Relaxed structures from a DFT study of I on Ge's site in Ge (Fd-3m)

They can include metastable forms and reference structures, such as a clean host or a free molecule. Learned potentials proposed many of the starting structures, and made any amorphous part.

A periodic cell (Ge127I, charge -3), relaxed in r2SCAN:
128
Lattice="11.353 -11.353 0 11.353 0 11.353 0 -11.353 11.353" pbc="T T T"
I 11.905 -10.46 2.114
Ge 7.859 -6.439 2.109
Ge 4.949 -3.527 2.112
Ge 2.377 -0.954 2.301
Ge 9.869 -8.445 2.808
Ge 12.106 -13.578 3.623
Ge 6.399 -7.802 3.568
Ge 3.542 -4.955 3.559
Ge 9.105 -10.621 3.662
Ge 10.658 -12.06 4.938
Ge 13.486 -9.237 4.939
Ge 4.967 -6.378 4.955
Ge 2.133 -3.603 5.045
Ge 7.801 -3.548 4.954
Ge 5.028 -0.712 5.05
Ge 7.701 -9.236 5.083
Ge 10.657 -6.279 5.086
Ge 12.057 -16.354 6.436
Ge 9.242 -13.467 6.374
Ge 14.915 -13.494 6.429
Ge 12.062 -10.64 6.383
Ge 3.55 -7.799 6.391
Ge 9.2 -7.781 6.416
Ge 6.385 -4.964 6.4
Ge 6.318 -10.65 6.475
Ge 10.629 -14.897 7.805
Ge 7.807 -12.072 7.804
Ge 13.478 -12.055 7.811
Ge 10.639 -9.218 7.803
Ge 16.319 -9.205 7.807
Ge 2.117 -6.421 7.83
Ge 7.791 -6.373 7.85
Ge 13.493 -6.385 7.805
Ge 4.978 -3.56 7.85
Ge 7.844 -0.699 7.831
Ge 4.912 -9.233 7.855
Ge 10.652 -3.491 7.857
Ge 12.111 -19.242 9.228
Ge 9.218 -16.32 9.218
Ge 6.394 -13.494 9.216
Ge 12.063 -13.488 9.232
Ge 17.774 -13.482 9.25
Ge 3.466 -10.613 9.236
Ge 9.221 -10.641 9.23
Ge 14.91 -10.641 9.233
Ge 12.062 -7.799 9.23
Ge 14.9 -16.354 9.251
Ge 6.346 -7.795 9.255
Ge 9.213 -4.927 9.254
Ge 10.682 -17.751 10.559
Ge 7.781 -14.923 10.65
Ge 13.478 -14.916 10.648
Ge 10.639 -12.067 10.644
Ge 16.338 -12.056 10.648
Ge 4.966 -12.032 10.574
Ge 19.177 -9.259 10.558
Ge 7.79 -9.223 10.642
Ge 13.486 -9.219 10.643
Ge 10.644 -6.369 10.642
Ge 16.342 -6.361 10.649
Ge 13.455 -3.544 10.574
Ge 1.786 -9.582 10.722
Ge 4.901 -6.444 10.716
Ge 7.864 -3.481 10.715
Ge 11.006 -0.357 10.729
Ge 14.727 -19.33 11.94
Ge 9.236 -19.165 11.929
Ge 20.752 -13.305 11.939
Ge 17.732 -16.31 12.044
Ge 3.598 -13.529 11.961
Ge 6.384 -16.32 12.132
Ge 12.048 -16.344 12.057
Ge 9.214 -13.496 12.06
Ge 14.909 -13.487 12.059
Ge 6.368 -10.652 12.059
Ge 12.065 -10.646 12.066
Ge 17.767 -10.624 12.056
Ge 9.217 -7.796 12.059
Ge 14.914 -7.794 12.059
Ge 12.074 -4.948 12.059
Ge 13.471 -17.803 13.435
Ge 19.223 -12.048 13.434
Ge 4.908 -9.231 13.436
Ge 10.652 -3.486 13.434
Ge 10.631 -14.916 13.477
Ge 16.325 -14.902 13.489
Ge 7.798 -12.067 13.473
Ge 13.49 -12.069 13.477
Ge 10.639 -9.22 13.472
Ge 16.335 -9.211 13.476
Ge 7.794 -6.373 13.474
Ge 13.487 -6.378 13.474
Ge 17.706 -19.174 14.861
Ge 14.874 -16.352 14.864
Ge 9.222 -16.336 14.921
Ge 20.595 -16.285 14.86
Ge 6.376 -13.475 14.914
Ge 12.057 -13.49 14.894
Ge 17.774 -13.452 14.865
Ge 9.221 -10.647 14.897
Ge 14.91 -10.637 14.893
Ge 12.067 -7.801 14.897
Ge 15.003 -22.041 14.979
Ge 12.045 -19.038 15.021
Ge 16.306 -17.747 16.295
Ge 13.478 -14.921 16.301
Ge 19.17 -14.885 16.296
Ge 10.645 -12.066 16.315
Ge 16.34 -12.057 16.302
Ge 7.783 -9.223 16.294
Ge 13.485 -9.225 16.315
Ge 10.643 -6.362 16.294
Ge 14.889 -19.171 17.729
Ge 20.57 -19.15 17.693
Ge 17.742 -16.32 17.705
Ge 9.219 -13.485 17.743
Ge 14.912 -13.493 17.692
Ge 12.065 -10.646 17.741
Ge 17.778 -21.988 17.794
Ge 12.069 -16.249 17.832
Ge 19.158 -17.737 19.128
Ge 16.326 -14.905 19.128
Ge 13.51 -12.094 19.122
Ge 10.621 -9.202 19.122
Ge 20.664 -22.046 20.583
Ge 17.742 -19.149 20.572
Ge 14.915 -16.326 20.569
Ge 12.027 -13.398 20.597

A periodic cell (Ge127I, charge -2, atomic moments summing to 0.5 μB), relaxed in r2SCAN:
128
Lattice="11.353 -11.353 0 11.353 0 11.353 0 -11.353 11.353" pbc="T T T"
I 12.018 -10.576 2.091
Ge 7.799 -6.378 2.119
Ge 4.964 -3.542 2.126
Ge 2.501 -1.077 2.434
Ge 10.132 -8.708 2.579
Ge 6.383 -7.799 3.566
Ge 3.547 -4.966 3.564
Ge 12.088 -13.606 3.652
Ge 9.077 -10.627 3.674
Ge 10.658 -12.05 4.952
Ge 13.472 -9.237 4.954
Ge 4.967 -6.38 4.974
Ge 7.802 -3.547 4.974
Ge 7.707 -9.212 5.079
Ge 10.634 -6.283 5.082
Ge 2.139 -3.627 5.064
Ge 5.052 -0.717 5.066
Ge 9.236 -13.47 6.38
Ge 14.92 -13.499 6.427
Ge 12.061 -10.64 6.4
Ge 3.544 -7.803 6.4
Ge 9.201 -7.78 6.43
Ge 6.384 -4.964 6.413
Ge 12.055 -16.367 6.45
Ge 6.324 -10.648 6.462
Ge 10.635 -14.897 7.808
Ge 7.805 -12.07 7.805
Ge 13.485 -12.061 7.812
Ge 10.639 -9.217 7.813
Ge 16.318 -9.212 7.808
Ge 2.115 -6.423 7.844
Ge 13.491 -6.383 7.807
Ge 7.845 -0.695 7.845
Ge 4.919 -9.234 7.852
Ge 7.789 -6.371 7.86
Ge 4.977 -3.558 7.857
Ge 10.652 -3.497 7.854
Ge 12.096 -19.236 9.231
Ge 9.218 -16.325 9.219
Ge 6.386 -13.489 9.217
Ge 12.064 -13.486 9.235
Ge 3.468 -10.618 9.23
Ge 9.217 -10.642 9.233
Ge 14.907 -10.64 9.236
Ge 12.062 -7.795 9.234
Ge 14.903 -16.355 9.256
Ge 17.775 -13.484 9.255
Ge 6.344 -7.798 9.259
Ge 9.216 -4.926 9.259
Ge 10.684 -17.743 10.582
Ge 7.794 -14.911 10.642
Ge 13.483 -14.91 10.647
Ge 10.642 -12.062 10.645
Ge 16.333 -12.061 10.646
Ge 4.965 -12.026 10.581
Ge 19.167 -9.261 10.584
Ge 7.792 -9.221 10.644
Ge 13.482 -9.22 10.645
Ge 10.641 -6.371 10.645
Ge 16.332 -6.373 10.644
Ge 13.448 -3.544 10.582
Ge 1.781 -9.577 10.698
Ge 4.901 -6.445 10.72
Ge 7.865 -3.481 10.719
Ge 11.001 -0.356 10.703
Ge 14.723 -19.334 11.94
Ge 20.756 -13.3 11.937
Ge 9.163 -19.091 11.963
Ge 17.738 -16.316 12.046
Ge 3.61 -13.541 11.963
Ge 6.377 -16.311 12.096
Ge 12.052 -16.33 12.063
Ge 9.217 -13.488 12.063
Ge 14.909 -13.486 12.066
Ge 6.371 -10.649 12.061
Ge 12.061 -10.64 12.074
Ge 17.752 -10.631 12.063
Ge 9.215 -7.795 12.064
Ge 14.908 -7.797 12.063
Ge 12.069 -4.95 12.062
Ge 13.477 -17.791 13.43
Ge 19.212 -12.056 13.431
Ge 4.912 -9.226 13.434
Ge 10.647 -3.489 13.433
Ge 10.637 -14.905 13.479
Ge 16.329 -14.908 13.486
Ge 7.798 -12.064 13.475
Ge 13.488 -12.066 13.479
Ge 10.636 -9.214 13.48
Ge 16.326 -9.217 13.479
Ge 7.795 -6.373 13.482
Ge 13.484 -6.378 13.475
Ge 17.706 -19.174 14.869
Ge 14.881 -16.352 14.87
Ge 9.22 -16.317 14.919
Ge 20.596 -16.285 14.868
Ge 6.388 -13.479 14.918
Ge 12.059 -13.485 14.902
Ge 17.772 -13.459 14.871
Ge 9.22 -10.647 14.901
Ge 14.904 -10.636 14.902
Ge 12.066 -7.797 14.902
Ge 15.031 -22.022 15.008
Ge 12.049 -19.007 15.031
Ge 16.31 -17.747 16.303
Ge 13.48 -14.921 16.301
Ge 19.17 -14.888 16.302
Ge 10.644 -12.062 16.32
Ge 16.34 -12.058 16.3
Ge 7.784 -9.223 16.297
Ge 13.479 -9.223 16.321
Ge 10.643 -6.361 16.299
Ge 14.89 -19.166 17.734
Ge 20.567 -19.147 17.694
Ge 17.741 -16.318 17.714
Ge 14.912 -13.491 17.692
Ge 12.061 -10.643 17.746
Ge 17.79 -21.986 17.805
Ge 12.066 -16.255 17.82
Ge 9.223 -13.478 17.753
Ge 19.157 -17.737 19.131
Ge 16.322 -14.901 19.13
Ge 13.508 -12.093 19.12
Ge 10.615 -9.195 19.121
Ge 20.658 -22.03 20.586
Ge 17.745 -19.152 20.574
Ge 14.91 -16.318 20.571
Ge 12.031 -13.402 20.591

A periodic cell (Ge127I, charge +2, atomic moments summing to 0.5 μB), relaxed in r2SCAN:
128
Lattice="11.353 -11.353 0 11.353 0 11.353 0 -11.353 11.353" pbc="T T T"
Ge 7.782 -6.359 2.137
Ge 4.994 -3.57 2.137
Ge 10.387 -8.962 2.369
Ge 2.392 -0.964 2.368
Ge 6.382 -7.806 3.545
Ge 3.547 -4.97 3.545
Ge 12.031 -13.526 3.595
Ge 9.177 -10.675 3.596
Ge 10.648 -12.058 4.991
Ge 7.785 -9.211 4.986
Ge 13.48 -9.226 4.991
Ge 4.97 -6.382 4.959
Ge 10.632 -6.362 4.986
Ge 2.142 -3.567 4.985
Ge 7.806 -3.547 4.959
Ge 4.991 -0.72 4.987
Ge 12.052 -16.318 6.388
Ge 9.219 -13.487 6.397
Ge 14.9 -13.479 6.393
Ge 6.387 -10.654 6.388
Ge 12.064 -10.642 6.407
Ge 3.549 -7.804 6.375
Ge 9.227 -7.805 6.393
Ge 6.388 -4.965 6.38
Ge 10.646 -14.898 7.805
Ge 7.808 -12.059 7.805
Ge 13.486 -12.063 7.81
Ge 4.992 -9.206 7.777
Ge 10.643 -9.219 7.809
Ge 16.32 -9.224 7.805
Ge 2.146 -6.361 7.777
Ge 7.805 -6.381 7.795
Ge 13.481 -6.385 7.805
Ge 10.629 -3.57 7.776
Ge 4.971 -3.548 7.795
Ge 7.782 -0.724 7.777
Ge 12.024 -19.103 9.17
Ge 9.218 -16.31 9.222
Ge 14.902 -16.31 9.224
Ge 6.397 -13.488 9.222
Ge 12.061 -13.479 9.226
Ge 17.73 -13.48 9.225
Ge 3.604 -10.681 9.171
Ge 9.228 -10.644 9.226
Ge 14.9 -10.639 9.227
Ge 6.397 -7.804 9.224
Ge 12.066 -7.805 9.226
Ge 9.226 -4.974 9.225
Ge 2.361 -8.992 10.406
Ge 10.407 -0.945 10.396
Ge 10.646 -17.708 10.646
Ge 7.808 -14.898 10.644
Ge 13.487 -14.89 10.636
Ge 4.999 -12.059 10.646
Ge 10.647 -12.059 10.641
Ge 16.311 -12.065 10.637
Ge 7.817 -9.219 10.636
Ge 13.482 -9.224 10.639
Ge 19.128 -9.225 10.647
Ge 4.987 -6.366 10.625
Ge 10.641 -6.393 10.636
Ge 16.319 -6.386 10.644
Ge 7.786 -3.567 10.625
Ge 13.48 -3.575 10.646
I 12.064 -21.995 11.987
Ge 9.168 -19.1 12.03
Ge 3.607 -13.537 12.03
Ge 14.948 -19.112 12.116
Ge 6.387 -16.319 12.055
Ge 12.064 -16.295 12.062
Ge 17.739 -16.32 12.081
Ge 9.227 -13.478 12.06
Ge 14.9 -13.48 12.068
Ge 20.531 -13.527 12.113
Ge 6.412 -10.641 12.063
Ge 12.064 -10.64 12.062
Ge 17.715 -10.643 12.064
Ge 9.227 -7.804 12.067
Ge 14.899 -7.806 12.06
Ge 12.062 -4.988 12.063
Ge 13.475 -17.705 13.482
Ge 10.642 -14.89 13.481
Ge 16.317 -14.897 13.48
Ge 7.816 -12.063 13.481
Ge 13.481 -12.059 13.475
Ge 19.125 -12.056 13.482
Ge 5.004 -9.229 13.482
Ge 10.646 -9.224 13.476
Ge 16.311 -9.22 13.481
Ge 7.81 -6.388 13.48
Ge 13.486 -6.393 13.481
Ge 10.651 -3.578 13.481
Ge 17.748 -19.148 14.916
Ge 9.228 -16.313 14.898
Ge 14.908 -16.311 14.916
Ge 20.57 -16.326 14.915
Ge 6.393 -13.477 14.898
Ge 12.067 -13.479 14.9
Ge 17.731 -13.49 14.916
Ge 9.227 -10.637 14.9
Ge 14.9 -10.646 14.9
Ge 12.06 -7.805 14.9
Ge 14.953 -21.962 14.951
Ge 12.096 -19.108 14.951
Ge 16.322 -17.736 16.325
Ge 13.479 -14.895 16.318
Ge 19.157 -14.902 16.325
Ge 10.641 -12.064 16.305
Ge 16.316 -12.059 16.317
Ge 7.81 -9.225 16.318
Ge 13.486 -9.219 16.305
Ge 10.647 -6.389 16.317
Ge 17.739 -21.984 17.741
Ge 20.57 -19.149 17.738
Ge 12.073 -16.319 17.741
Ge 17.739 -16.319 17.748
Ge 9.226 -13.479 17.729
Ge 14.908 -13.488 17.738
Ge 12.063 -10.642 17.713
Ge 14.908 -19.15 17.75
Ge 13.477 -12.056 19.124
Ge 10.649 -9.229 19.123
Ge 19.158 -17.738 19.161
Ge 16.321 -14.899 19.161
Ge 20.521 -21.958 20.522
Ge 12.101 -13.536 20.521
Ge 17.73 -19.15 20.575
Ge 14.908 -16.327 20.575

A periodic cell (Ge127I, charge +3), relaxed in r2SCAN:
128
Lattice="11.353 -11.353 0 11.353 0 11.353 0 -11.353 11.353" pbc="T T T"
Ge 7.783 -6.363 2.144
Ge 4.993 -3.573 2.143
Ge 10.402 -8.984 2.365
Ge 2.374 -0.953 2.368
Ge 6.375 -7.807 3.537
Ge 3.547 -4.978 3.537
Ge 12.009 -13.53 3.595
Ge 9.176 -10.697 3.593
Ge 10.645 -12.061 5.008
Ge 7.789 -9.201 4.979
Ge 13.48 -9.227 5.005
Ge 4.972 -6.383 4.96
Ge 10.621 -6.366 4.982
Ge 2.154 -3.567 4.98
Ge 7.805 -3.551 4.961
Ge 4.989 -0.733 4.983
Ge 12.045 -16.314 6.375
Ge 9.213 -13.493 6.397
Ge 14.899 -13.479 6.394
Ge 6.393 -10.662 6.373
Ge 12.063 -10.643 6.412
Ge 3.55 -7.804 6.364
Ge 9.229 -7.808 6.392
Ge 6.388 -4.966 6.377
Ge 10.65 -14.897 7.81
Ge 7.811 -12.057 7.811
Ge 13.486 -12.068 7.815
Ge 5.001 -9.202 7.767
Ge 10.642 -9.22 7.815
Ge 16.316 -9.23 7.809
Ge 2.153 -6.356 7.769
Ge 7.806 -6.383 7.795
Ge 13.478 -6.39 7.811
Ge 4.972 -3.551 7.796
Ge 10.625 -3.576 7.769
Ge 7.78 -0.731 7.771
Ge 12.019 -19.096 9.158
Ge 9.216 -16.311 9.213
Ge 14.901 -16.306 9.219
Ge 6.395 -13.488 9.214
Ge 12.061 -13.479 9.227
Ge 17.727 -13.478 9.218
Ge 3.612 -10.683 9.158
Ge 9.231 -10.645 9.226
Ge 14.898 -10.642 9.225
Ge 6.402 -7.806 9.218
Ge 12.066 -7.808 9.226
Ge 9.229 -4.978 9.217
Ge 2.366 -8.987 10.399
Ge 10.406 -0.946 10.399
Ge 10.652 -17.702 10.644
Ge 7.815 -14.893 10.644
Ge 13.489 -14.89 10.638
Ge 5.005 -12.054 10.644
Ge 10.649 -12.059 10.643
Ge 16.31 -12.068 10.638
Ge 7.819 -9.219 10.636
Ge 13.481 -9.227 10.641
Ge 19.121 -9.23 10.644
Ge 4.992 -6.364 10.615
Ge 10.64 -6.396 10.637
Ge 16.312 -6.394 10.645
Ge 7.788 -3.567 10.613
Ge 13.475 -3.584 10.645
I 12.075 -22.003 12.049
Ge 9.17 -19.104 12.009
Ge 6.388 -16.32 12.037
Ge 3.604 -13.536 12.009
Ge 14.955 -19.104 12.106
Ge 12.067 -16.294 12.059
Ge 17.742 -16.318 12.069
Ge 9.232 -13.476 12.057
Ge 14.898 -13.478 12.063
Ge 20.526 -13.532 12.108
Ge 6.415 -10.64 12.058
Ge 12.065 -10.642 12.055
Ge 17.712 -10.646 12.059
Ge 9.23 -7.808 12.062
Ge 14.895 -7.811 12.058
Ge 12.061 -4.994 12.059
Ge 13.483 -17.701 13.478
Ge 10.646 -14.889 13.48
Ge 16.317 -14.898 13.473
Ge 7.819 -12.063 13.481
Ge 13.479 -12.06 13.474
Ge 19.118 -12.064 13.479
Ge 5.008 -9.225 13.476
Ge 10.649 -9.228 13.473
Ge 16.308 -9.225 13.481
Ge 7.81 -6.391 13.473
Ge 13.483 -6.399 13.481
Ge 10.644 -3.588 13.477
Ge 14.953 -21.944 14.95
Ge 12.112 -19.109 14.948
Ge 17.749 -19.145 14.909
Ge 9.227 -16.307 14.89
Ge 14.914 -16.309 14.909
Ge 20.564 -16.33 14.91
Ge 6.399 -13.48 14.891
Ge 12.069 -13.477 14.893
Ge 17.727 -13.495 14.911
Ge 9.23 -10.638 14.892
Ge 14.896 -10.649 14.892
Ge 12.058 -7.81 14.893
Ge 16.323 -17.737 16.324
Ge 13.483 -14.893 16.313
Ge 19.156 -14.904 16.324
Ge 10.644 -12.065 16.304
Ge 16.312 -12.062 16.314
Ge 7.815 -9.225 16.312
Ge 13.486 -9.222 16.304
Ge 10.646 -6.394 16.312
Ge 17.737 -21.977 17.729
Ge 14.911 -19.147 17.749
Ge 20.568 -19.147 17.732
Ge 12.082 -16.323 17.728
Ge 17.739 -16.32 17.743
Ge 9.226 -13.48 17.717
Ge 14.91 -13.49 17.734
Ge 12.065 -10.643 17.707
Ge 13.478 -12.056 19.122
Ge 10.651 -9.23 19.118
Ge 19.157 -17.739 19.16
Ge 16.321 -14.901 19.161
Ge 20.518 -21.949 20.514
Ge 12.106 -13.54 20.514
Ge 17.729 -19.149 20.567
Ge 14.909 -16.327 20.568

A periodic cell (Ge127I, charge +1), relaxed in r2SCAN:
128
Lattice="11.353 -11.353 0 11.353 0 11.353 0 -11.353 11.353" pbc="T T T"
I 11.656 -11.048 1.116
Ge 7.778 -6.374 2.152
Ge 4.98 -3.576 2.151
Ge 10.382 -8.948 2.398
Ge 2.403 -0.981 2.397
Ge 12.05 -13.567 3.627
Ge 9.14 -10.648 3.627
Ge 6.366 -7.814 3.558
Ge 3.539 -4.987 3.558
Ge 10.648 -12.056 4.978
Ge 7.749 -9.217 5.022
Ge 13.474 -9.231 4.993
Ge 4.956 -6.398 4.982
Ge 10.622 -6.373 5.001
Ge 2.137 -3.604 5.02
Ge 7.795 -3.558 4.981
Ge 4.98 -0.73 5
Ge 12.047 -16.352 6.411
Ge 9.22 -13.484 6.382
Ge 14.891 -13.494 6.403
Ge 6.354 -10.658 6.412
Ge 12.057 -10.648 6.405
Ge 3.534 -7.821 6.399
Ge 9.212 -7.815 6.403
Ge 6.375 -4.978 6.398
Ge 10.642 -14.9 7.802
Ge 7.808 -12.066 7.803
Ge 13.475 -12.073 7.818
Ge 4.96 -9.23 7.815
Ge 10.634 -9.232 7.818
Ge 16.31 -9.229 7.816
Ge 2.125 -6.396 7.814
Ge 7.792 -6.399 7.817
Ge 13.477 -6.396 7.816
Ge 4.955 -3.563 7.817
Ge 10.623 -3.577 7.798
Ge 7.778 -0.731 7.798
Ge 12.083 -19.17 9.236
Ge 9.22 -16.313 9.218
Ge 14.888 -16.335 9.238
Ge 6.392 -13.486 9.219
Ge 12.053 -13.489 9.232
Ge 17.72 -13.495 9.233
Ge 9.216 -10.652 9.231
Ge 3.535 -10.622 9.235
Ge 14.892 -10.649 9.231
Ge 6.371 -7.818 9.236
Ge 12.057 -7.815 9.23
Ge 9.212 -4.987 9.232
Ge 10.386 -0.978 10.375
Ge 10.66 -17.725 10.62
Ge 7.807 -14.9 10.645
Ge 13.476 -14.905 10.647
Ge 10.641 -12.066 10.648
Ge 16.306 -12.072 10.648
Ge 4.982 -12.045 10.619
Ge 7.802 -9.231 10.647
Ge 13.471 -9.237 10.649
Ge 4.956 -6.4 10.65
Ge 10.636 -6.402 10.648
Ge 7.746 -3.61 10.634
Ge 2.119 -9.237 10.656
Ge 19.13 -9.229 10.65
Ge 16.31 -6.395 10.654
Ge 13.478 -3.577 10.65
Ge 14.886 -19.172 12.045
Ge 9.178 -19.092 12.02
Ge 3.615 -13.528 12.018
Ge 17.705 -16.352 12.078
Ge 6.384 -16.322 12.059
Ge 12.056 -16.317 12.067
Ge 20.491 -13.57 12.065
Ge 9.222 -13.483 12.066
Ge 14.89 -13.488 12.069
Ge 12.055 -10.651 12.07
Ge 6.388 -10.649 12.066
Ge 17.717 -10.648 12.066
Ge 9.217 -7.815 12.068
Ge 14.889 -7.817 12.064
Ge 12.057 -4.99 12.065
Ge 13.503 -17.725 13.465
Ge 10.64 -14.9 13.486
Ge 16.315 -14.903 13.485
Ge 7.806 -12.066 13.487
Ge 13.476 -12.068 13.487
Ge 19.145 -12.06 13.474
Ge 4.98 -9.205 13.465
Ge 10.639 -9.23 13.486
Ge 16.305 -9.23 13.489
Ge 7.804 -6.394 13.484
Ge 13.477 -6.402 13.488
Ge 10.645 -3.567 13.475
Ge 14.966 -21.954 14.949
Ge 17.741 -19.157 14.907
Ge 9.22 -16.315 14.907
Ge 14.902 -16.317 14.907
Ge 20.571 -16.327 14.901
Ge 6.389 -13.485 14.907
Ge 12.058 -13.486 14.905
Ge 17.735 -13.486 14.9
Ge 14.891 -10.651 14.906
Ge 9.221 -10.648 14.904
Ge 12.055 -7.814 14.906
Ge 12.105 -19.088 14.951
Ge 16.323 -17.737 16.321
Ge 13.48 -14.903 16.322
Ge 19.159 -14.901 16.314
Ge 10.64 -12.068 16.322
Ge 16.317 -12.069 16.317
Ge 7.804 -9.228 16.321
Ge 13.475 -9.232 16.323
Ge 10.637 -6.393 16.318
Ge 17.737 -21.99 17.746
Ge 14.905 -19.151 17.743
Ge 20.569 -19.157 17.735
Ge 12.067 -16.322 17.745
Ge 17.741 -16.317 17.738
Ge 9.22 -13.486 17.74
Ge 14.904 -13.488 17.733
Ge 12.055 -10.649 17.74
Ge 13.507 -12.046 19.145
Ge 10.659 -9.202 19.147
Ge 19.159 -17.737 19.157
Ge 16.323 -14.899 19.156
Ge 20.532 -21.953 20.517
Ge 12.11 -13.529 20.512
Ge 17.731 -19.149 20.572
Ge 14.908 -16.326 20.57

A periodic cell (Ge127I, charge -1), relaxed in r2SCAN:
128
Lattice="11.353 -11.353 0 11.353 0 11.353 0 -11.353 11.353" pbc="T T T"
I 11.911 -10.813 1.981
Ge 7.789 -6.389 2.145
Ge 4.969 -3.568 2.144
Ge 10.238 -8.817 2.504
Ge 2.568 -1.146 2.542
Ge 6.374 -7.81 3.574
Ge 3.542 -4.979 3.572
Ge 12.085 -13.634 3.699
Ge 9.075 -10.618 3.696
Ge 10.644 -12.061 4.983
Ge 13.456 -9.249 4.969
Ge 4.961 -6.393 4.988
Ge 7.794 -3.557 4.985
Ge 7.7 -9.209 5.099
Ge 10.616 -6.321 5.074
Ge 2.147 -3.658 5.097
Ge 5.033 -0.738 5.073
Ge 9.219 -13.483 6.397
Ge 14.914 -13.513 6.44
Ge 12.052 -10.652 6.414
Ge 3.538 -7.813 6.406
Ge 9.193 -7.791 6.445
Ge 6.377 -4.973 6.416
Ge 12.044 -16.393 6.463
Ge 6.313 -10.66 6.465
Ge 10.629 -14.913 7.82
Ge 7.795 -12.079 7.823
Ge 13.479 -12.075 7.828
Ge 10.633 -9.228 7.831
Ge 16.312 -9.223 7.811
Ge 13.485 -6.396 7.813
Ge 10.633 -3.54 7.838
Ge 7.813 -0.722 7.834
Ge 4.917 -9.237 7.862
Ge 2.115 -6.438 7.86
Ge 7.78 -6.379 7.87
Ge 4.973 -3.572 7.869
Ge 12.067 -19.237 9.233
Ge 9.211 -16.33 9.227
Ge 6.374 -13.494 9.23
Ge 12.054 -13.498 9.238
Ge 9.209 -10.652 9.239
Ge 3.465 -10.637 9.231
Ge 14.901 -10.646 9.235
Ge 12.06 -7.803 9.236
Ge 14.896 -16.363 9.262
Ge 17.759 -13.493 9.261
Ge 6.343 -7.809 9.264
Ge 9.211 -4.945 9.263
Ge 10.667 -17.748 10.61
Ge 4.957 -12.039 10.609
Ge 19.145 -9.26 10.602
Ge 16.319 -6.39 10.645
Ge 13.447 -3.556 10.604
Ge 10.899 -0.451 10.572
Ge 7.793 -14.917 10.653
Ge 13.477 -14.918 10.659
Ge 10.635 -12.074 10.654
Ge 16.321 -12.069 10.658
Ge 1.797 -9.557 10.676
Ge 7.791 -9.23 10.659
Ge 13.481 -9.228 10.656
Ge 4.897 -6.457 10.719
Ge 10.638 -6.386 10.658
Ge 7.857 -3.496 10.713
Ge 14.718 -19.339 11.986
Ge 9.156 -19.108 11.98
Ge 3.597 -13.545 11.987
Ge 20.737 -13.322 11.975
Ge 6.379 -16.331 12.079
Ge 12.046 -16.334 12.072
Ge 17.732 -16.328 12.063
Ge 9.21 -13.493 12.07
Ge 14.899 -13.493 12.071
Ge 6.369 -10.655 12.068
Ge 12.055 -10.649 12.069
Ge 17.74 -10.64 12.07
Ge 9.213 -7.806 12.071
Ge 14.901 -7.803 12.071
Ge 12.062 -4.963 12.067
Ge 13.474 -17.783 13.456
Ge 10.633 -14.911 13.492
Ge 16.328 -14.908 13.492
Ge 7.792 -12.072 13.49
Ge 13.479 -12.072 13.487
Ge 19.205 -12.051 13.454
Ge 4.925 -9.231 13.456
Ge 10.636 -9.228 13.489
Ge 16.318 -9.227 13.493
Ge 7.801 -6.381 13.493
Ge 13.477 -6.386 13.491
Ge 10.655 -3.504 13.456
Ge 17.712 -19.169 14.875
Ge 9.215 -16.324 14.922
Ge 14.889 -16.348 14.876
Ge 20.589 -16.289 14.876
Ge 6.378 -13.489 14.921
Ge 12.056 -13.491 14.905
Ge 17.77 -13.469 14.875
Ge 9.213 -10.65 14.903
Ge 14.897 -10.649 14.906
Ge 12.057 -7.807 14.906
Ge 15.028 -22.012 15.019
Ge 12.043 -19.033 15.017
Ge 16.311 -17.75 16.313
Ge 13.477 -14.931 16.307
Ge 19.163 -14.897 16.316
Ge 10.634 -12.072 16.325
Ge 16.338 -12.071 16.306
Ge 7.777 -9.231 16.307
Ge 13.478 -9.229 16.327
Ge 10.636 -6.371 16.307
Ge 14.886 -19.17 17.729
Ge 20.554 -19.148 17.688
Ge 17.735 -16.323 17.724
Ge 14.913 -13.506 17.687
Ge 12.055 -10.65 17.737
Ge 17.775 -21.996 17.794
Ge 12.063 -16.282 17.795
Ge 9.217 -13.489 17.751
Ge 19.155 -17.743 19.142
Ge 16.319 -14.906 19.144
Ge 13.514 -12.098 19.106
Ge 10.609 -9.195 19.11
Ge 20.604 -22.004 20.538
Ge 12.056 -13.449 20.537
Ge 17.734 -19.155 20.568
Ge 14.902 -16.322 20.571
